Relaxed structures: Ge5Si9

One point defect at a time was put into Ge5Si9: Si vacancy (site 5 of 9); Ge vacancy (site 3 of 5). The perfect cell has 42 atoms. Its lattice was held, and the atoms relaxed.

Ge5Si9 (Cm), relaxed in PBE:
{"group": "Cm", "cell": {"a": 6.815, "b": 3.935, "c": 22.586, "beta": 95.77}, "sites": [["Ge", "2a", 0.0004, 0.5, 0.5012], ["Ge", "2a", 0.0372, 0.5, 0.6116], ["Ge", "2a", 0.0707, 0, 0.2123], ["Ge", "2a", 0.1782, 0.5, 0.0345], ["Ge", "2a", 0.3207, 0.5, 0.4619], ["Si", "2a", 0.1068, 0, 0.3204], ["Si", "2a", 0.1422, 0.5, 0.9265], ["Si", "2a", 0.216, 0, 0.6479], ["Si", "2a", 0.251, 0, 0.7531], ["Si", "2a", 0.2846, 0.5, 0.354], ["Si", "2a", 0.357, 0, 0.071], ["Si", "2a", 0.3919, 0, 0.1758], ["Si", "2a", 0.4291, 0.5, 0.7871], ["Si", "2a", 0.4642, 0.5, 0.8927]]}

A neutral Si vacancy (site 5 of 9) in Ge5Si9 (Cm), 42-atom cell, relaxed in PBE:
41
Lattice="5.9021 0 -3.4076 0 0 6.8152 -1.9674 -22.4719 1.1359" pbc="T T T"
Si 3.952 -19.972 -2.282
Si 3.952 -17.575 -2.282
Ge 3.941 -10.456 -2.275
Si 3.931 -8.007 -2.269
Ge 3.939 -0.724 -2.274
Si 1.973 -20.745 -1.139
Ge 1.95 -11.414 -1.126
Si 1.967 -3.931 -1.136
Si 1.966 -1.551 -1.135
Ge 1.73 -13.939 -0.999
Si 3.93 -16.865 0.002
Si -0.007 -16.676 0.004
Si 3.937 -14.51 0
Si 0.003 -7.244 -0.002
Si 3.935 -7.226 -0.002
Ge 0.002 -4.787 -0.001
Ge 3.934 -4.776 -0.001
Si 1.943 -19.97 1.125
Si 1.939 -17.571 1.125
Ge 1.971 -10.458 1.135
Si 1.976 -8.009 1.14
Ge 1.966 -0.724 1.144
Ge 0.001 -13.953 1.98
Ge 0.004 -11.422 2.242
Si -0.003 -20.744 2.285
Si 3.922 -20.744 2.268
Ge 3.962 -11.422 2.283
Si 0 -3.943 2.27
Si 3.937 -3.943 2.272
Si -0.002 -1.567 2.272
Si 3.934 -1.567 2.273
Ge 4.188 -13.953 2.417
Si 1.963 -16.865 3.41
Si 1.969 -14.51 3.406
Si 1.969 -7.226 3.408
Ge 1.968 -4.776 3.409
Ge 0.002 -10.458 4.54
Si 0.001 -8.009 4.534
Ge -0.008 -0.724 4.541
Si -0.003 -19.97 4.57
Si -0.005 -17.571 4.573

A neutral Ge vacancy (site 3 of 5) in Ge5Si9 (Cm), 42-atom cell, relaxed in PBE:
41
Lattice="5.9021 0 -3.4076 0 0 6.8152 -1.9674 -22.4719 1.1359" pbc="T T T"
Si 3.938 -20.025 -2.269
Si 3.943 -17.631 -2.272
Ge 1.991 -13.626 -1.144
Ge 1.976 -11.123 -1.117
Si 1.959 -3.983 -1.131
Si 1.964 -1.61 -1.134
Si 3.946 -16.859 0.01
Si 0.045 -14.468 0
Si 3.957 -14.468 -0.039
Si -0.007 -7.283 0.015
Si 3.918 -7.283 -0.001
Ge 0.001 -4.829 0.009
Ge 3.927 -4.829 -0.005
Si 1.967 -20.025 1.131
Si 1.972 -17.631 1.129
Ge 1.967 -0.78 1.139
Si 1.976 -8.049 1.161
Ge 2.331 -10.514 1.371
Si 0.004 -20.804 2.271
Si 3.936 -20.795 2.271
Ge 3.968 -13.712 2.252
Ge 0.019 -13.626 2.256
Ge -0.012 -11.123 2.255
Si -0.008 -3.983 2.277
Si 3.925 -4.01 2.277
Si -0.003 -1.61 2.274
Si 3.931 -1.627 2.274
Si 1.99 -16.849 3.395
Si 1.971 -14.452 3.406
Si 1.936 -7.287 3.426
Ge 1.946 -4.83 3.42
Ge 3.914 -10.514 4.111
Si 0.007 -20.027 4.539
Si 0.015 -17.633 4.535
Si 3.917 -8.049 4.523
Ge -0.005 -0.774 4.546
Ge 3.932 -0.78 4.543
Si -0.051 -8.071 4.573
Ge -0.375 -10.56 4.76
Si 1.97 -20.804 5.677
Si -0.003 -16.859 6.801
